Relaxed structures: Sc5Rh4Sn

One point defect at a time was put into Sc5Rh4Sn: Rh-on-Sc antisite (site 3 of 3); Sn-on-Rh antisite (site 2 of 2); Rh-on-Sn antisite. The perfect cell has 40 atoms. Its lattice was held, and the atoms relaxed.

Sc5Rh4Sn (P4/mmm), relaxed in PBEsol:
{"group": "P4/mmm", "cell": {"a": 3.144, "c": 17.595}, "sites": [["Rh", "2h", 0.5, 0.5, 0.0923], ["Rh", "2h", 0.5, 0.5, 0.2792], ["Sc", "1a", 0, 0, 0], ["Sc", "2g", 0, 0, 0.1853], ["Sc", "2g", 0, 0, 0.3714], ["Sn", "1d", 0.5, 0.5, 0.5]]}

Sc5Rh4Sn (P4/mmm), relaxed in r2SCAN+rVV10:
{"group": "P4/mmm", "cell": {"a": 3.16, "c": 17.668}, "sites": [["Rh", "2h", 0.5, 0.5, 0.0922], ["Rh", "2h", 0.5, 0.5, 0.279], ["Sc", "1a", 0, 0, 0], ["Sc", "2g", 0, 0, 0.1851], ["Sc", "2g", 0, 0, 0.3713], ["Sn", "1d", 0.5, 0.5, 0.5]]}

A neutral Rh-on-Sc antisite (site 3 of 3) in Sc5Rh4Sn (P4/mmm), 40-atom cell, relaxed in r2SCAN:
{"group": "I4mm", "cell": {"a": 6.343, "c": 35.459}, "sites": [["Rh", "2a", 0, 0, 0.1943], ["Rh", "8c", 0.2484, 0.2484, 0.0469], ["Rh", "8c", 0.2494, 0.2494, 0.8598], ["Rh", "8c", 0.2495, 0.2495, 0.6402], ["Rh", "8c", 0.2498, 0.2498, 0.454], ["Sc", "2a", 0, 0, 0.0011], ["Sc", "2a", 0, 0, 0.0967], ["Sc", "2a", 0, 0, 0.3134], ["Sc", "2a", 0, 0, 0.4071], ["Sc", "2a", 0, 0, 0.5004], ["Sc", "2a", 0, 0, 0.5923], ["Sc", "2a", 0, 0, 0.6833], ["Sc", "2a", 0, 0, 0.8143], ["Sc", "2a", 0, 0, 0.9076], ["Sc", "4b", 0, 0.5, 0.0005], ["Sc", "4b", 0, 0.5, 0.0933], ["Sc", "4b", 0, 0.5, 0.1847], ["Sc", "4b", 0, 0.5, 0.3131], ["Sc", "4b", 0, 0.5, 0.4072], ["Sn", "8c", 0.2436, 0.2436, 0.247]]}

A neutral Rh-on-Sc antisite (site 3 of 3) in Sc5Rh4Sn (P4/mmm), 40-atom cell, relaxed in PBEsol:
{"group": "I4mm", "cell": {"a": 6.288, "c": 35.19}, "sites": [["Rh", "2a", 0, 0, 0.1936], ["Rh", "8c", 0.2485, 0.2485, 0.047], ["Rh", "8c", 0.2495, 0.2495, 0.8597], ["Rh", "8c", 0.2498, 0.2498, 0.4539], ["Rh", "8c", 0.2499, 0.2499, 0.6405], ["Sc", "2a", 0, 0, 0.001], ["Sc", "2a", 0, 0, 0.0965], ["Sc", "2a", 0, 0, 0.3131], ["Sc", "2a", 0, 0, 0.4069], ["Sc", "2a", 0, 0, 0.5004], ["Sc", "2a", 0, 0, 0.5924], ["Sc", "2a", 0, 0, 0.6835], ["Sc", "2a", 0, 0, 0.8139], ["Sc", "2a", 0, 0, 0.9074], ["Sc", "4b", 0, 0.5, 0.0005], ["Sc", "4b", 0, 0.5, 0.0935], ["Sc", "4b", 0, 0.5, 0.1851], ["Sc", "4b", 0, 0.5, 0.3129], ["Sc", "4b", 0, 0.5, 0.407], ["Sn", "8c", 0.2442, 0.2442, 0.2472]]}

A neutral Rh-on-Sc antisite (site 3 of 3) in Sc5Rh4Sn (P4/mmm), 40-atom cell, relaxed in r2SCAN+rVV10:
{"group": "I4mm", "cell": {"a": 6.32, "c": 35.335}, "sites": [["Rh", "2a", 0, 0, 0.1942], ["Rh", "8c", 0.2484, 0.2484, 0.0469], ["Rh", "8c", 0.2494, 0.2494, 0.8598], ["Rh", "8c", 0.2498, 0.2498, 0.454], ["Rh", "8c", 0.2499, 0.2499, 0.6403], ["Sc", "2a", 0, 0, 0.001], ["Sc", "2a", 0, 0, 0.0966], ["Sc", "2a", 0, 0, 0.3132], ["Sc", "2a", 0, 0, 0.407], ["Sc", "2a", 0, 0, 0.5004], ["Sc", "2a", 0, 0, 0.5924], ["Sc", "2a", 0, 0, 0.6836], ["Sc", "2a", 0, 0, 0.814], ["Sc", "2a", 0, 0, 0.9075], ["Sc", "4b", 0, 0.5, 0.0005], ["Sc", "4b", 0, 0.5, 0.0934], ["Sc", "4b", 0, 0.5, 0.1849], ["Sc", "4b", 0, 0.5, 0.3129], ["Sc", "4b", 0, 0.5, 0.4071], ["Sn", "8c", 0.2438, 0.2438, 0.2471]]}

A neutral Sn-on-Rh antisite (site 2 of 2) in Sc5Rh4Sn (P4/mmm), 40-atom cell, relaxed in r2SCAN:
{"group": "I4mm", "cell": {"a": 6.343, "c": 35.459}, "sites": [["Rh", "2a", 0, 0, 0.1107], ["Rh", "2a", 0, 0, 0.2032], ["Rh", "2a", 0, 0, 0.2961], ["Rh", "2a", 0, 0, 0.6108], ["Rh", "2a", 0, 0, 0.7034], ["Rh", "2a", 0, 0, 0.7943], ["Rh", "2a", 0, 0, 0.8903], ["Rh", "4b", 0, 0.5, 0.1105], ["Rh", "4b", 0, 0.5, 0.2032], ["Rh", "4b", 0, 0.5, 0.2951], ["Rh", "4b", 0, 0.5, 0.389], ["Sc", "8c", 0.2403, 0.2403, 0.9386], ["Sc", "8c", 0.2432, 0.2432, 0.8405], ["Sc", "8c", 0.2491, 0.2491, 0.2489], ["Sc", "8c", 0.2494, 0.2494, 0.565], ["Sc", "8c", 0.2499, 0.2499, 0.6572], ["Sn", "2a", 0, 0, 0.0025], ["Sn", "2a", 0, 0, 0.3899], ["Sn", "2a", 0, 0, 0.5004], ["Sn", "4b", 0, 0.5, 0.0009]]}

A neutral Sn-on-Rh antisite (site 2 of 2) in Sc5Rh4Sn (P4/mmm), 40-atom cell, relaxed in PBEsol:
{"group": "I4mm", "cell": {"a": 6.288, "c": 35.19}, "sites": [["Rh", "2a", 0, 0, 0.1106], ["Rh", "2a", 0, 0, 0.203], ["Rh", "2a", 0, 0, 0.2961], ["Rh", "2a", 0, 0, 0.6106], ["Rh", "2a", 0, 0, 0.7033], ["Rh", "2a", 0, 0, 0.7943], ["Rh", "2a", 0, 0, 0.8903], ["Rh", "4b", 0, 0.5, 0.1103], ["Rh", "4b", 0, 0.5, 0.2031], ["Rh", "4b", 0, 0.5, 0.2951], ["Rh", "4b", 0, 0.5, 0.3891], ["Sc", "8c", 0.2402, 0.2402, 0.939], ["Sc", "8c", 0.2433, 0.2433, 0.8407], ["Sc", "8c", 0.249, 0.249, 0.2489], ["Sc", "8c", 0.2494, 0.2494, 0.5647], ["Sc", "8c", 0.2499, 0.2499, 0.657], ["Sn", "2a", 0, 0, 0.0026], ["Sn", "2a", 0, 0, 0.3902], ["Sn", "2a", 0, 0, 0.5004], ["Sn", "4b", 0, 0.5, 0.0011]]}

A neutral Sn-on-Rh antisite (site 2 of 2) in Sc5Rh4Sn (P4/mmm), 40-atom cell, relaxed in r2SCAN+rVV10:
{"group": "I4mm", "cell": {"a": 6.32, "c": 35.335}, "sites": [["Rh", "2a", 0, 0, 0.1107], ["Rh", "2a", 0, 0, 0.2032], ["Rh", "2a", 0, 0, 0.2961], ["Rh", "2a", 0, 0, 0.6108], ["Rh", "2a", 0, 0, 0.7034], ["Rh", "2a", 0, 0, 0.7943], ["Rh", "2a", 0, 0, 0.8902], ["Rh", "4b", 0, 0.5, 0.1105], ["Rh", "4b", 0, 0.5, 0.2032], ["Rh", "4b", 0, 0.5, 0.2951], ["Rh", "4b", 0, 0.5, 0.389], ["Sc", "8c", 0.2404, 0.2404, 0.9388], ["Sc", "8c", 0.2433, 0.2433, 0.8406], ["Sc", "8c", 0.2491, 0.2491, 0.2489], ["Sc", "8c", 0.2494, 0.2494, 0.5648], ["Sc", "8c", 0.2499, 0.2499, 0.6571], ["Sn", "2a", 0, 0, 0.0025], ["Sn", "2a", 0, 0, 0.3899], ["Sn", "2a", 0, 0, 0.5004], ["Sn", "4b", 0, 0.5, 0.001]]}

A neutral Rh-on-Sn antisite in Sc5Rh4Sn (P4/mmm), 40-atom cell, relaxed in r2SCAN:
{"group": "I4/mmm", "cell": {"a": 6.343, "c": 35.459}, "sites": [["Rh", "2b", 0, 0, 0.5], ["Rh", "4e", 0, 0, 0.1085], ["Rh", "4e", 0, 0, 0.2033], ["Rh", "4e", 0, 0, 0.2971], ["Rh", "4e", 0, 0, 0.3921], ["Rh", "8g", 0, 0.5, 0.1081], ["Rh", "8g", 0, 0.5, 0.2031], ["Sc", "8f", 0.25, 0.25, 0.25], ["Sc", "16m", 0.2471, 0.2471, 0.4387], ["Sc", "16m", 0.2497, 0.2497, 0.1559], ["Sn", "2a", 0, 0, 0], ["Sn", "4c", 0, 0.5, 0]]}

A neutral Rh-on-Sn antisite in Sc5Rh4Sn (P4/mmm), 40-atom cell, relaxed in PBEsol:
{"group": "I4/mmm", "cell": {"a": 6.288, "c": 35.19}, "sites": [["Rh", "2b", 0, 0, 0.5], ["Rh", "4e", 0, 0, 0.1084], ["Rh", "4e", 0, 0, 0.2032], ["Rh", "4e", 0, 0, 0.2972], ["Rh", "4e", 0, 0, 0.3922], ["Rh", "8g", 0, 0.5, 0.1079], ["Rh", "8g", 0, 0.5, 0.203], ["Sc", "8f", 0.25, 0.25, 0.25], ["Sc", "16m", 0.247, 0.247, 0.439], ["Sc", "16m", 0.2497, 0.2497, 0.1558], ["Sn", "2a", 0, 0, 0], ["Sn", "4c", 0, 0.5, 0]]}

A neutral Rh-on-Sn antisite in Sc5Rh4Sn (P4/mmm), 40-atom cell, relaxed in r2SCAN+rVV10:
{"group": "I4/mmm", "cell": {"a": 6.32, "c": 35.335}, "sites": [["Rh", "2b", 0, 0, 0.5], ["Rh", "4e", 0, 0, 0.1085], ["Rh", "4e", 0, 0, 0.2033], ["Rh", "4e", 0, 0, 0.2971], ["Rh", "4e", 0, 0, 0.3921], ["Rh", "8g", 0, 0.5, 0.1081], ["Rh", "8g", 0, 0.5, 0.2031], ["Sc", "8f", 0.25, 0.25, 0.25], ["Sc", "16m", 0.2471, 0.2471, 0.4388], ["Sc", "16m", 0.2497, 0.2497, 0.1559], ["Sn", "2a", 0, 0, 0], ["Sn", "4c", 0, 0.5, 0]]}
